Relaxed structures: Mg5Sc3

One point defect at a time was put into Mg5Sc3: Mg vacancy (next to 8 Mg); Mg-on-Sc antisite (8-fold site); Sc vacancy (14-fold site). The perfect cell has 32 atoms. Its lattice was held, and the atoms relaxed.

A neutral Mg vacancy (next to 8 Mg) in Mg5Sc3 (I4/mmm), 32-atom cell, relaxed in r2SCAN (VASP):
{"group": "I4/mmm", "cell": {"a": 7.153, "c": 28.639}, "sites": [["Mg", "2b", 0, 0, 0.5], ["Mg", "4d", 0, 0.5, 0.25], ["Mg", "16m", 0.234, 0.234, 0.059], ["Mg", "16m", 0.2396, 0.2396, 0.3124], ["Sc", "4c", 0, 0.5, 0], ["Sc", "4e", 0, 0, 0.1282], ["Sc", "4e", 0, 0, 0.245], ["Sc", "4e", 0, 0, 0.3834], ["Sc", "8g", 0, 0.5, 0.1236]]}

A neutral Mg vacancy (next to 8 Mg) in Mg5Sc3 (I4/mmm), 32-atom cell, relaxed in PBEsol (VASP):
{"group": "I4/mmm", "cell": {"a": 7.101, "c": 28.445}, "sites": [["Mg", "2b", 0, 0, 0.5], ["Mg", "4d", 0, 0.5, 0.25], ["Mg", "16m", 0.2327, 0.2327, 0.059], ["Mg", "16m", 0.2385, 0.2385, 0.3128], ["Sc", "4c", 0, 0.5, 0], ["Sc", "4e", 0, 0, 0.1288], ["Sc", "4e", 0, 0, 0.2444], ["Sc", "4e", 0, 0, 0.3841], ["Sc", "8g", 0, 0.5, 0.1233]]}

A neutral Mg-on-Sc antisite (8-fold site) in Mg5Sc3 (I4/mmm), 32-atom cell, relaxed in r2SCAN (VASP):
{"group": "I4/mmm", "cell": {"a": 7.153, "c": 28.639}, "sites": [["Mg", "2a", 0, 0, 0], ["Mg", "4c", 0, 0.5, 0], ["Mg", "4e", 0, 0, 0.2495], ["Mg", "16m", 0.2462, 0.2462, 0.0609], ["Mg", "16m", 0.2482, 0.2482, 0.3117], ["Sc", "2b", 0, 0, 0.5], ["Sc", "4d", 0, 0.5, 0.25], ["Sc", "4e", 0, 0, 0.1273], ["Sc", "4e", 0, 0, 0.3747], ["Sc", "8g", 0, 0.5, 0.1237]]}

A neutral Mg-on-Sc antisite (8-fold site) in Mg5Sc3 (I4/mmm), 32-atom cell, relaxed in PBEsol (VASP):
{"group": "I4/mmm", "cell": {"a": 7.101, "c": 28.445}, "sites": [["Mg", "2a", 0, 0, 0], ["Mg", "4c", 0, 0.5, 0], ["Mg", "4e", 0, 0, 0.2496], ["Mg", "16m", 0.2475, 0.2475, 0.0616], ["Mg", "16m", 0.2486, 0.2486, 0.3119], ["Sc", "2b", 0, 0, 0.5], ["Sc", "4d", 0, 0.5, 0.25], ["Sc", "4e", 0, 0, 0.1273], ["Sc", "4e", 0, 0, 0.3744], ["Sc", "8g", 0, 0.5, 0.1241]]}

A neutral Sc vacancy (14-fold site) in Mg5Sc3 (I4/mmm), 32-atom cell, relaxed in r2SCAN (VASP):
{"group": "I4mm", "cell": {"a": 7.153, "c": 28.639}, "sites": [["Mg", "2a", 0, 0, 0.0043], ["Mg", "2a", 0, 0, 0.4948], ["Mg", "4b", 0, 0.5, 0.2523], ["Mg", "8c", 0.2314, 0.2314, 0.9349], ["Mg", "8c", 0.233, 0.233, 0.8146], ["Mg", "8c", 0.2394, 0.2394, 0.1891], ["Mg", "8c", 0.2438, 0.2438, 0.5608], ["Sc", "2a", 0, 0, 0.1203], ["Sc", "2a", 0, 0, 0.2586], ["Sc", "2a", 0, 0, 0.3776], ["Sc", "2a", 0, 0, 0.6266], ["Sc", "2a", 0, 0, 0.7427], ["Sc", "4b", 0, 0.5, 0.1269], ["Sc", "4b", 0, 0.5, 0.3738], ["Sc", "4b", 0, 0.5, 0.4975]]}

A neutral Sc vacancy (14-fold site) in Mg5Sc3 (I4/mmm), 32-atom cell, relaxed in PBEsol (VASP):
{"group": "I4mm", "cell": {"a": 7.101, "c": 28.445}, "sites": [["Mg", "2a", 0, 0, 0.0045], ["Mg", "2a", 0, 0, 0.4942], ["Mg", "4b", 0, 0.5, 0.2524], ["Mg", "8c", 0.231, 0.231, 0.9344], ["Mg", "8c", 0.2322, 0.2322, 0.8151], ["Mg", "8c", 0.2388, 0.2388, 0.1888], ["Mg", "8c", 0.243, 0.243, 0.5611], ["Sc", "2a", 0, 0, 0.12], ["Sc", "2a", 0, 0, 0.2593], ["Sc", "2a", 0, 0, 0.3774], ["Sc", "2a", 0, 0, 0.6271], ["Sc", "2a", 0, 0, 0.7425], ["Sc", "4b", 0, 0.5, 0.1267], ["Sc", "4b", 0, 0.5, 0.374], ["Sc", "4b", 0, 0.5, 0.4974]]}
